Relaxed structures: Ni2Pt2GeSi3

Hydrostatic pressure was applied to Ni2Pt2GeSi3. The atoms and the lattice relaxed at each pressure.

Ni2Pt2GeSi3 (Pm), relaxed in PBEsol (VASP):
{"group": "Pm", "cell": {"a": 5.873, "b": 3.497, "c": 10.704, "beta": 90.05}, "sites": [["Ge", "1a", 0.082, 0, 0.3388], ["Ge", "1a", 0.0896, 0, 0.8454], ["Ni", "1a", 0.6889, 0, 0.7607], ["Ni", "1a", 0.8012, 0, 0.9965], ["Ni", "1b", 0.2009, 0.5, 0.9916], ["Ni", "1b", 0.316, 0.5, 0.7537], ["Pt", "1a", 0.693, 0, 0.2403], ["Pt", "1a", 0.7953, 0, 0.5123], ["Pt", "1b", 0.1935, 0.5, 0.5125], ["Pt", "1b", 0.3134, 0.5, 0.2348], ["Si", "1a", 0.4155, 0, 0.6111], ["Si", "1a", 0.4197, 0, 0.0704], ["Si", "1b", 0.5752, 0.5, 0.4112], ["Si", "1b", 0.5884, 0.5, 0.9051], ["Si", "1b", 0.9104, 0.5, 0.6783], ["Si", "1b", 0.9172, 0.5, 0.1373]]}

Ni2Pt2GeSi3 (Pm), at 2.5 GPa, relaxed in PBEsol (VASP):
{"group": "Pm", "cell": {"a": 5.843, "b": 3.483, "c": 10.657, "beta": 90.06}, "sites": [["Ge", "1a", 0.0819, 0, 0.3385], ["Ge", "1a", 0.0901, 0, 0.8449], ["Ni", "1a", 0.6883, 0, 0.7612], ["Ni", "1a", 0.8023, 0, 0.9968], ["Ni", "1b", 0.2, 0.5, 0.9911], ["Ni", "1b", 0.3168, 0.5, 0.7534], ["Pt", "1a", 0.6923, 0, 0.2407], ["Pt", "1a", 0.7958, 0, 0.5127], ["Pt", "1b", 0.1928, 0.5, 0.5122], ["Pt", "1b", 0.3133, 0.5, 0.2344], ["Si", "1a", 0.4153, 0, 0.611], ["Si", "1a", 0.4194, 0, 0.0697], ["Si", "1b", 0.5752, 0.5, 0.4115], ["Si", "1b", 0.589, 0.5, 0.9055], ["Si", "1b", 0.9102, 0.5, 0.679], ["Si", "1b", 0.917, 0.5, 0.1374]]}

Ni2Pt2GeSi3 (Pm), at 5 GPa, relaxed in PBEsol (VASP):
{"group": "Pm", "cell": {"a": 5.816, "b": 3.471, "c": 10.612, "beta": 90.06}, "sites": [["Ge", "1a", 0.0819, 0, 0.3382], ["Ge", "1a", 0.0906, 0, 0.8445], ["Ni", "1a", 0.6879, 0, 0.7616], ["Ni", "1a", 0.8034, 0, 0.997], ["Ni", "1b", 0.1993, 0.5, 0.9907], ["Ni", "1b", 0.3175, 0.5, 0.7532], ["Pt", "1a", 0.6917, 0, 0.2411], ["Pt", "1a", 0.7963, 0, 0.5132], ["Pt", "1b", 0.1922, 0.5, 0.5118], ["Pt", "1b", 0.3133, 0.5, 0.234], ["Si", "1a", 0.4151, 0, 0.6109], ["Si", "1a", 0.4192, 0, 0.069], ["Si", "1b", 0.5752, 0.5, 0.4118], ["Si", "1b", 0.5896, 0.5, 0.9059], ["Si", "1b", 0.91, 0.5, 0.6796], ["Si", "1b", 0.9167, 0.5, 0.1375]]}

Ni2Pt2GeSi3 (Pm), at 7.5 GPa, relaxed in PBEsol (VASP):
{"group": "Pm", "cell": {"a": 5.79, "b": 3.461, "c": 10.568, "beta": 90.06}, "sites": [["Ge", "1a", 0.082, 0, 0.3379], ["Ge", "1a", 0.0911, 0, 0.8441], ["Ni", "1a", 0.6874, 0, 0.762], ["Ni", "1a", 0.8043, 0, 0.9973], ["Ni", "1b", 0.1986, 0.5, 0.9903], ["Ni", "1b", 0.3182, 0.5, 0.753], ["Pt", "1a", 0.6912, 0, 0.2415], ["Pt", "1a", 0.7968, 0, 0.5136], ["Pt", "1b", 0.1916, 0.5, 0.5115], ["Pt", "1b", 0.3133, 0.5, 0.2336], ["Si", "1a", 0.4148, 0, 0.6108], ["Si", "1a", 0.419, 0, 0.0683], ["Si", "1b", 0.5752, 0.5, 0.4121], ["Si", "1b", 0.5902, 0.5, 0.9063], ["Si", "1b", 0.9098, 0.5, 0.6803], ["Si", "1b", 0.9164, 0.5, 0.1376]]}

Ni2Pt2GeSi3 (Pm), at 10 GPa, relaxed in PBEsol (VASP):
{"group": "Pm", "cell": {"a": 5.765, "b": 3.451, "c": 10.525, "beta": 90.07}, "sites": [["Ge", "1a", 0.082, 0, 0.3376], ["Ge", "1a", 0.0916, 0, 0.8437], ["Ni", "1a", 0.687, 0, 0.7623], ["Ni", "1a", 0.8053, 0, 0.9975], ["Ni", "1b", 0.1979, 0.5, 0.9899], ["Ni", "1b", 0.3188, 0.5, 0.7529], ["Pt", "1a", 0.6906, 0, 0.2418], ["Pt", "1a", 0.7972, 0, 0.5139], ["Pt", "1b", 0.1911, 0.5, 0.5112], ["Pt", "1b", 0.3133, 0.5, 0.2332], ["Si", "1a", 0.4146, 0, 0.6108], ["Si", "1a", 0.4187, 0, 0.0677], ["Si", "1b", 0.5753, 0.5, 0.4124], ["Si", "1b", 0.5908, 0.5, 0.9066], ["Si", "1b", 0.9096, 0.5, 0.6808], ["Si", "1b", 0.9161, 0.5, 0.1376]]}
